Relaxed structures: Nb2GaC

One point defect at a time was put into Nb2GaC: C vacancy; Ga-on-Nb antisite; Ga interstitial. The perfect cell has 32 atoms. Its lattice was held, and the atoms relaxed.

A neutral C vacancy in Nb2GaC (P63/mmc), 32-atom cell, relaxed in PBEsol:
{"group": "P-3m1", "cell": {"a": 6.24, "c": 13.453}, "sites": [["C", "1b", 0, 0, 0.5], ["C", "3e", 0, 0.5, 0], ["C", "3f", 0, 0.5, 0.5], ["Ga", "2d", "1/3", "2/3", 0.2478], ["Ga", "6i", 0.1669, 0.3339, 0.7499], ["Nb", "2d", "1/3", "2/3", 0.5891], ["Nb", "2d", "1/3", "2/3", 0.9115], ["Nb", "6i", 0.1658, 0.3315, 0.09], ["Nb", "6i", 0.1668, 0.3336, 0.4099]]}

A neutral Ga-on-Nb antisite in Nb2GaC (P63/mmc), 32-atom cell, relaxed in PBEsol:
{"group": "P3m1", "cell": {"a": 6.24, "c": 13.453}, "sites": [["C", "1c", "2/3", "1/3", 0.5005], ["C", "1c", "2/3", "1/3", 0.9997], ["C", "3d", 0.1655, 0.331, 0.999], ["C", "3d", 0.1673, 0.3347, 0.5], ["Ga", "1a", 0, 0, 0.2506], ["Ga", "1a", 0, 0, 0.9019], ["Ga", "1b", "1/3", "2/3", 0.7516], ["Ga", "3d", 0.3331, 0.1666, 0.7488], ["Ga", "3d", 0.5015, 0.003, 0.2504], ["Nb", "1a", 0, 0, 0.5888], ["Nb", "1b", "1/3", "2/3", 0.0936], ["Nb", "1b", "1/3", "2/3", 0.4092], ["Nb", "3d", 0.001, 0.5005, 0.5904], ["Nb", "3d", 0.0048, 0.5024, 0.9131], ["Nb", "3d", 0.3319, 0.166, 0.0892], ["Nb", "3d", 0.3335, 0.1668, 0.4105]]}

A neutral Ga interstitial in Nb2GaC (P63/mmc), 32-atom cell, relaxed in PBEsol:
{"group": "P-6", "cell": {"a": 6.24, "c": 13.453}, "sites": [["C", "2h", "1/3", "2/3", 0.2531], ["C", "6l", 0.338, 0.1666, 0.2532], ["Ga", "1b", 0, 0, 0.5], ["Ga", "1c", "1/3", "2/3", 0], ["Ga", "1e", "2/3", "1/3", 0], ["Ga", "3j", 0.0035, 0.2381, 0], ["Ga", "3k", 0.0027, 0.4998, 0.5], ["Nb", "2g", 0, 0, 0.1692], ["Nb", "2i", "2/3", "1/3", 0.3425], ["Nb", "6l", 0.0006, 0.5025, 0.1614], ["Nb", "6l", 0.1666, 0.8326, 0.3419]]}
